Relaxed structures: SrUSe2O8

One point defect at a time was put into SrUSe2O8: O vacancy (site 2 of 8); O vacancy (site 3 of 8); O vacancy (site 8 of 8). The perfect cell has 24 atoms. In each cell the atoms and the lattice relaxed.

A neutral O vacancy (site 2 of 8) in SrUSe2O8 (P-1), 24-atom cell, spin-polarized, relaxed in PBEsol:
23
Lattice="5.8299 -0.0808 -0.0261 -2.4093 6.3064 0.1502 -0.7521 -2.9868 10.7378" pbc="T T T"
O 1.135 5.26 0.479
O 4.419 1.933 0.625
Se 2.578 4.609 1.255
U 3.192 1.085 1.658
O 2.049 3.106 1.829
O 4.809 -0.653 2.429
O 1.935 0.28 2.715
O 4.305 1.841 3.522
Se -0.541 3.365 3.791
Sr 0.182 0.203 4.533
O 0.612 2.667 4.813
O -1.556 4.173 4.872
O 2.111 0.546 6.065
O 4.367 -0.857 6.165
Sr 2.566 3 6.273
Se 3.112 -0.276 7.136
O 3.915 1.178 7.831
O 0.744 -2.232 7.973
O 1.135 2.996 8.28
U -0.417 2.279 9.089
O 0.547 0.175 9.207
Se -0.02 -1.438 9.303
O 1.022 -2.231 10.456

A neutral O vacancy (site 3 of 8) in SrUSe2O8 (P-1), 24-atom cell, relaxed in PBEsol:
23
Lattice="5.7313 0.1218 0.0496 -2.1468 6.3207 -0.0902 -0.7142 -3.4221 10.6768" pbc="T T T"
O 1.673 5.419 0.27
O 4.54 1.887 0.995
Se 2.829 4.675 1.338
U 3.119 1.092 1.729
O 2.106 3.169 1.685
O 1.702 0.306 2.556
O 4.488 -0.677 2.755
Se -0.537 3.187 3.542
O 4.048 1.941 3.697
O 0.73 2.51 4.417
Sr 0.091 0.119 4.687
O -1.299 4.155 4.691
Sr 2.621 2.942 5.841
O 2.142 0.496 6.019
O 4.287 -1.046 6.293
O -1.387 1.313 7.015
Se 3.272 -0.009 7.16
O 1.14 2.684 7.996
O 0.753 -0.199 8.803
U -0.196 1.843 8.928
Se 0.16 -1.802 9.209
O -1.598 1.082 9.754
O 1.374 -2.492 10.304

A neutral O vacancy (site 3 of 8) in SrUSe2O8 (P-1), 24-atom cell, relaxed in r2SCAN:
23
Lattice="5.7703 0.0868 0.0341 -2.2007 6.3555 -0.0668 -0.728 -3.3993 10.7303" pbc="T T T"
O 1.644 5.423 0.3
O 4.553 1.866 1.006
Se 2.801 4.713 1.364
U 3.128 1.105 1.738
O 2.119 3.196 1.692
O 1.703 0.344 2.554
O 4.498 -0.7 2.76
Se -0.559 3.241 3.607
O 4.069 1.968 3.717
O 0.699 2.551 4.468
Sr 0.074 0.138 4.711
O -1.318 4.196 4.756
Sr 2.624 2.948 5.893
O 2.129 0.493 6.062
O 4.251 -1.067 6.232
O -1.423 1.29 7.05
Se 3.278 -0.053 7.149
O 1.103 2.677 8.051
O 0.709 -0.202 8.863
U -0.232 1.857 8.983
Se 0.149 -1.803 9.277
O -1.633 1.126 9.813
O 1.407 -2.481 10.316

A neutral O vacancy (site 8 of 8) in SrUSe2O8 (P-1), 24-atom cell, relaxed in PBEsol:
23
Lattice="5.6595 0.2965 -0.0201 -1.921 6.3578 0.0008 -0.9408 -3.3949 10.5401" pbc="T T T"
O 1.729 5.496 0.326
O 4.572 1.885 0.93
Se 2.989 4.705 1.342
U 3.14 1.154 1.742
O 2.171 3.261 1.744
O 4.505 -0.602 2.648
O 1.706 0.473 2.645
Se -0.593 3.229 3.403
O 3.965 2.105 3.655
Sr 0.091 0.106 4.597
O -1.042 4.155 4.793
O 3.918 -0.843 5.78
Sr 2.745 3.246 5.882
O 1.956 0.897 5.964
Se 3.171 0.176 6.892
O -1.284 1.197 6.852
O -1.707 3.782 7.912
O 1.088 2.81 7.96
O 0.682 -0.093 8.786
U -0.291 2.008 8.835
Se -0.109 -1.541 9.238
O -1.7 1.206 9.608
O 1.075 -2.336 10.228

A neutral O vacancy (site 8 of 8) in SrUSe2O8 (P-1), 24-atom cell, relaxed in r2SCAN:
23
Lattice="5.6649 0.1878 -0.0456 -2.0467 6.3921 0.0079 -0.9242 -3.3779 10.7084" pbc="T T T"
O 1.623 5.485 0.302
O 4.557 1.841 0.945
Se 2.847 4.767 1.312
O 2.136 3.28 1.703
U 3.117 1.181 1.766
O 4.455 -0.66 2.645
O 1.675 0.538 2.667
O 3.994 2.043 3.698
Se -0.505 3.254 3.654
Sr 0.044 0.094 4.658
O -1.164 4.195 4.942
O 3.873 -0.973 5.822
Sr 2.649 3.141 5.953
O 1.92 0.766 6.069
Se 3.135 0.018 6.952
O -1.345 1.154 6.956
O -1.791 3.792 8.042
O 0.999 2.761 8.069
O 0.592 -0.126 8.95
U -0.385 1.989 8.941
Se -0.114 -1.611 9.376
O -1.8 1.232 9.714
O 1.091 -2.353 10.36
